Relaxed structures: Na2TaNbO6

A uniaxial stress strained Na2TaNbO6 along [0001]. Positive strain is tensile. The atoms and the rest of the lattice relaxed, so that the only stress is the imposed one.

Na2TaNbO6 (R3), -0.75% uniaxial strain along [0001], relaxed in PBE (ABINIT) (doubtful):
{"group": "R3", "cell": {"a": 5.558, "c": 13.716}, "sites": [["Na", "3a", 0, 0, 0.2562], ["Na", "3a", 0, 0, 0.7569], ["Nb", "3a", 0, 0, 0.0003], ["O", "9b", 0.1077, 0.7723, 0.5716], ["O", "9b", 0.109, 0.3357, 0.0718], ["Ta", "3a", 0, 0, 0.5001]]}

Na2TaNbO6 (R3), +0.75% uniaxial strain along [0001], relaxed in PBE (ABINIT) (doubtful):
{"group": "R3", "cell": {"a": 5.539, "c": 13.923}, "sites": [["Na", "3a", 0, 0, 0.2586], ["Na", "3a", 0, 0, 0.7594], ["Nb", "3a", 0, 0, 0.0006], ["O", "9b", 0.1083, 0.7726, 0.5707], ["O", "9b", 0.1098, 0.336, 0.0709], ["Ta", "3a", 0, 0, 0.5004]]}

Na2TaNbO6 (R3), +1.5% uniaxial strain along [0001], relaxed in PBE (ABINIT) (doubtful):
{"group": "R3", "cell": {"a": 5.529, "c": 14.027}, "sites": [["Na", "3a", 0, 0, 0.2393], ["Na", "3a", 0, 0, 0.7402], ["Nb", "3a", 0, 0, 0.9993], ["O", "9b", 0.0025, 0.5607, 0.7631], ["O", "9b", 0.0028, 0.4434, 0.2629], ["Ta", "3a", 0, 0, 0.4995]]}

Na2TaNbO6 (R3), +1.5% uniaxial strain along [0001], other dimensions held, relaxed in PBE (ABINIT) (doubtful):
{"group": "R3", "cell": {"a": 5.548, "c": 14.027}, "sites": [["Na", "3a", 0, 0, 0.2597], ["Na", "3a", 0, 0, 0.7607], ["Nb", "3a", 0, 0, 0.0009], ["O", "9b", 0.1104, 0.7748, 0.5702], ["O", "9b", 0.112, 0.3358, 0.0704], ["Ta", "3a", 0, 0, 0.5007]]}
